Relaxed structures: Ge2Si13C

In Ge2Si13C, one Si atom in 39 (site 13 of 13) was replaced by P, As or Sn. All runs used one cell of 48 atoms, in which the atoms and the lattice relaxed.

Ge2Si13C (Cm), relaxed in r2SCAN:
{"group": "Cm", "cell": {"a": 16.444, "b": 3.774, "c": 12.528, "beta": 128.55}, "sites": [["C", "2a", 0.1904, 0, 0.064], ["Ge", "2a", 0.3079, 0.5, 0.9482], ["Ge", "2a", 0.3449, 0.5, 0.7878], ["Si", "2a", 0.0645, 0, 0.6977], ["Si", "2a", 0.069, 0.5, 0.1823], ["Si", "2a", 0.0893, 0, 0.5321], ["Si", "2a", 0.1152, 0.5, 0.0374], ["Si", "2a", 0.1845, 0.5, 0.5594], ["Si", "2a", 0.2132, 0, 0.93], ["Si", "2a", 0.2194, 0.5, 0.4057], ["Si", "2a", 0.3101, 0, 0.4259], ["Si", "2a", 0.324, 0, 0.2481], ["Si", "2a", 0.4306, 0.5, 0.3028], ["Si", "2a", 0.446, 0, 0.8199], ["Si", "2a", 0.465, 0, 0.65], ["Si", "2a", 0.4761, 0.5, 0.1586]]}

P substituting for Si (site 13 of 13) in Ge2Si13C (Cm), 1 in 39, relaxed in r2SCAN:
48
Lattice="8.1747 5.6854 -0.0141 -8.1747 5.6854 0.0141 0.4135 5.6854 9.7765" pbc="T T T"
Ge 2.745 3.806 0.486
Ge -5.428 5.685 0.518
Ge 2.745 7.565 0.486
Si -4.031 3.788 0.692
Si 4.163 5.685 0.661
Si -4.031 7.583 0.692
Si -0.545 1.883 1.734
P -0.523 5.685 1.735
Si -0.545 9.487 1.734
Ge 0.883 3.772 2.066
Ge 0.883 7.599 2.066
Ge 0.896 11.371 2.077
Si 4.776 5.685 2.941
Si 4.787 9.465 2.936
Si -3.387 7.591 2.951
Si -2.133 5.685 3.392
Si 6.035 7.572 3.42
Si -2.14 9.484 3.434
Si 1.747 3.8 4.311
Si 1.747 7.571 4.311
Si 1.742 11.371 4.318
Si 3.098 5.685 4.58
Si -5.08 7.575 4.583
Si 3.095 9.481 4.569
Si -1.327 5.685 5.596
Si -1.348 9.477 5.628
Si -1.348 13.265 5.628
Si -0.018 3.784 5.82
Si -0.018 7.587 5.82
Si -0.028 11.371 5.831
Si -4.264 7.589 6.831
Si 3.91 9.468 6.817
Si -4.264 11.371 6.842
Si 5.219 11.371 7.33
Si -2.948 9.481 7.378
Si -2.948 13.261 7.378
Si 0.687 7.575 8.015
Si 0.699 11.371 8.024
Si 0.687 15.166 8.015
Si 2.025 9.469 8.213
Si -6.146 11.371 8.24
Si 2.025 13.272 8.213
C 5.989 11.371 9.126
C -2.178 9.473 9.182
C -2.178 13.269 9.182
Si -1.237 7.572 9.394
Si -1.237 11.371 9.396
Si -1.237 15.169 9.394

P substituting for Si (site 13 of 13) in Ge2Si13C (Cm), 1 in 39, relaxed in PBEsol:
48
Lattice="8.151 5.671 -0.0185 -8.151 5.671 0.0185 0.4071 5.671 9.7568" pbc="T T T"
Ge 2.743 3.797 0.475
Ge -5.404 5.671 0.512
Ge 2.743 7.545 0.475
Si 4.162 5.671 0.648
Si -4.009 3.777 0.685
Si -4.009 7.565 0.685
Si -0.551 1.876 1.724
P -0.526 5.671 1.725
Si -0.551 9.466 1.724
Ge 0.88 3.762 2.056
Ge 0.88 7.58 2.056
Ge 0.899 11.342 2.07
Si 4.763 5.671 2.923
Si -3.375 7.573 2.938
Si 4.776 9.44 2.92
Si -2.125 5.671 3.387
Si 6.018 7.552 3.417
Si -2.133 9.461 3.435
Si 1.741 3.79 4.303
Si 1.741 7.552 4.303
Si 1.738 11.342 4.314
Si 3.095 5.671 4.567
Si -5.058 7.557 4.574
Si 3.093 9.456 4.556
Si -1.333 5.671 5.591
Si -1.355 9.453 5.628
Si -1.355 13.231 5.628
Si -0.022 3.774 5.811
Si -0.022 7.568 5.811
Si -0.033 11.342 5.822
Si -4.253 7.571 6.822
Si 3.898 9.442 6.804
Si -4.254 11.342 6.833
Si 5.2 11.342 7.322
Si -2.942 9.459 7.381
Si -2.942 13.225 7.381
Si 0.668 7.556 8.009
Si 0.681 11.342 8.016
Si 0.668 15.128 8.009
Si 2.007 9.445 8.188
Si -6.141 11.342 8.221
Si 2.007 13.239 8.188
C 5.98 11.342 9.103
C -2.163 9.45 9.169
C -2.163 13.234 9.169
Si -1.259 7.553 9.374
Si -1.255 11.342 9.378
Si -1.259 15.131 9.374

As substituting for Si (site 13 of 13) in Ge2Si13C (Cm), 1 in 39, relaxed in r2SCAN:
48
Lattice="8.1888 5.6951 -0.0126 -8.1888 5.6951 0.0126 0.4161 5.6951 9.7924" pbc="T T T"
Ge 2.767 3.803 0.481
Ge -5.444 5.695 0.514
Ge 2.767 7.587 0.481
Si -4.032 3.805 0.683
Si 4.173 5.695 0.671
Si -4.032 7.585 0.683
Si -0.542 1.881 1.737
As -0.512 5.695 1.738
Si -0.542 9.509 1.737
Ge 0.933 3.722 2.083
Ge 0.933 7.668 2.083
Ge 0.895 11.39 2.077
Si 4.783 9.477 2.945
Si 4.787 5.695 2.951
Si -3.406 7.608 2.958
Si 6.046 7.589 3.423
Si -2.143 9.496 3.436
Si -2.188 5.695 3.45
Si 1.755 3.799 4.334
Si 1.755 7.591 4.334
Si 1.748 11.39 4.318
Si 3.1 5.695 4.584
Si -5.09 7.588 4.602
Si 3.099 9.498 4.589
Si -1.338 5.695 5.63
Si -1.351 9.495 5.632
Si -1.351 13.286 5.632
Si -0.024 3.79 5.831
Si -0.024 7.6 5.831
Si -0.024 11.39 5.826
Si -4.269 7.596 6.849
Si 3.92 9.489 6.837
Si -4.279 11.39 6.844
Si -2.96 9.501 7.378
Si 5.229 11.39 7.363
Si -2.96 13.279 7.378
Si 0.689 7.589 8.027
Si 0.704 11.39 8.018
Si 0.689 15.191 8.027
Si 2.029 9.485 8.23
Si -6.158 11.39 8.249
Si 2.029 13.295 8.23
C -2.186 9.514 9.178
C 6.004 11.39 9.154
C -2.186 13.266 9.178
Si -1.26 11.39 9.344
Si -1.235 7.587 9.41
Si -1.235 15.193 9.41

As substituting for Si (site 13 of 13) in Ge2Si13C (Cm), 1 in 39, relaxed in PBEsol:
48
Lattice="8.1653 5.6809 -0.0165 -8.1653 5.6809 0.0165 0.4101 5.6809 9.7729" pbc="T T T"
Ge 2.765 3.795 0.47
Ge -5.418 5.681 0.507
Ge 2.765 7.566 0.47
Si -4.01 3.793 0.675
Si 4.173 5.681 0.66
Si -4.01 7.569 0.675
Si -0.548 1.875 1.726
As -0.514 5.681 1.729
Si -0.548 9.487 1.726
Ge 0.933 3.71 2.075
Ge 0.933 7.652 2.075
Ge 0.897 11.362 2.068
Si 4.775 5.681 2.934
Si -3.396 7.592 2.945
Si 4.77 9.451 2.928
Si -2.185 5.681 3.448
Si 6.03 7.57 3.42
Si -2.135 9.473 3.437
Si 1.75 3.79 4.328
Si 1.75 7.572 4.328
Si 1.743 11.362 4.311
Si 3.099 5.681 4.573
Si -5.069 7.569 4.593
Si 3.097 9.474 4.576
Si -1.345 5.681 5.627
Si -1.357 9.471 5.632
Si -1.357 13.253 5.632
Si -0.029 3.781 5.822
Si -0.029 7.581 5.822
Si -0.029 11.362 5.816
Si -4.258 7.578 6.84
Si 3.907 9.465 6.823
Si -4.268 11.362 6.837
Si -2.954 9.477 7.38
Si 5.211 11.362 7.358
Si -2.954 13.247 7.38
Si 0.669 7.569 8.02
Si 0.688 11.362 8.009
Si 0.669 15.154 8.02
Si 2.011 9.46 8.206
Si -6.153 11.362 8.23
Si 2.011 13.263 8.206
C 5.995 11.362 9.133
C -2.169 9.483 9.164
C -2.169 13.241 9.164
Si -1.276 11.362 9.324
Si -1.258 7.57 9.389
Si -1.258 15.154 9.389

Sn substituting for Si (site 13 of 13) in Ge2Si13C (Cm), 1 in 39, relaxed in r2SCAN:
48
Lattice="8.2552 5.6831 -0.0029 -8.2552 5.6831 0.0029 0.4311 5.6831 9.8385" pbc="T T T"
Ge 2.802 3.774 0.49
Ge -5.497 5.683 0.499
Ge 2.802 7.592 0.49
Si -4.053 3.804 0.668
Si 4.198 5.683 0.706
Si -4.053 7.562 0.668
Si -0.512 1.888 1.77
Sn -0.498 5.683 1.785
Si -0.512 9.478 1.77
Ge 1.021 3.659 2.124
Ge 1.021 7.708 2.124
Ge 0.889 11.366 2.069
Si 4.833 5.683 2.982
Si -3.465 7.59 2.982
Si 4.79 9.459 2.979
Si 6.095 7.587 3.435
Si -2.16 9.462 3.438
Si -2.289 5.683 3.566
Si 1.757 11.366 4.309
Si 1.777 3.776 4.376
Si 1.777 7.59 4.376
Si 3.121 5.683 4.603
Si -5.144 7.571 4.631
Si 3.111 9.478 4.628
Si -1.36 9.472 5.638
Si -1.36 13.26 5.638
Si -1.378 5.683 5.701
Si -0.032 3.791 5.85
Si -0.032 7.575 5.85
Si -0.016 11.366 5.817
Si -4.311 7.559 6.872
Si 3.944 9.49 6.869
Si -4.315 11.366 6.851
Si -2.994 9.463 7.373
Si 5.28 11.366 7.44
Si -2.994 13.269 7.373
Si 0.72 7.578 8.038
Si 0.715 11.366 8.006
Si 0.72 15.155 8.038
Si 2.06 9.475 8.281
Si -6.19 11.366 8.27
Si 2.06 13.257 8.281
C -2.225 9.486 9.167
C 6.049 11.366 9.234
C -2.225 13.247 9.167
Si -1.232 11.366 9.347
Si -1.171 7.584 9.468
Si -1.171 15.148 9.468

Sn substituting for Si (site 13 of 13) in Ge2Si13C (Cm), 1 in 39, relaxed in PBEsol:
48
Lattice="8.2312 5.6652 -0.0059 -8.2312 5.6652 0.0059 0.4262 5.6652 9.8211" pbc="T T T"
Ge 2.802 3.763 0.478
Ge -5.473 5.665 0.492
Ge 2.802 7.567 0.478
Si -4.025 3.792 0.659
Si 4.202 5.665 0.697
Si -4.025 7.538 0.659
Si -0.522 1.887 1.754
Sn -0.505 5.665 1.776
Si -0.521 9.444 1.754
Ge 1.029 3.644 2.12
Ge 1.029 7.687 2.12
Ge 0.888 11.33 2.056
Si 4.822 5.665 2.968
Si -3.457 7.569 2.966
Si 4.774 9.426 2.96
Si 6.083 7.565 3.432
Si -2.148 9.431 3.438
Si -2.287 5.665 3.568
Si 1.748 11.33 4.297
Si 1.771 3.766 4.376
Si 1.771 7.565 4.376
Si 3.123 5.665 4.595
Si -5.122 7.545 4.624
Si 3.109 9.45 4.618
Si -1.366 9.443 5.639
Si -1.366 13.217 5.639
Si -1.386 5.665 5.703
Si -0.037 3.78 5.843
Si -0.037 7.55 5.843
Si -0.018 11.33 5.808
Si -4.301 11.33 6.845
Si -4.299 7.533 6.865
Si 3.932 9.463 6.859
Si -2.987 9.432 7.375
Si 5.264 11.33 7.444
Si -2.987 13.229 7.375
Si 0.7 7.553 8.035
Si 0.697 11.33 8.001
Si 0.7 15.108 8.035
Si 2.042 9.444 8.26
Si -6.183 11.33 8.252
Si 2.042 13.216 8.26
C -2.204 9.449 9.152
C 6.046 11.33 9.22
C -2.204 13.211 9.152
Si -1.256 11.33 9.324
Si -1.201 7.563 9.446
Si -1.201 15.098 9.446
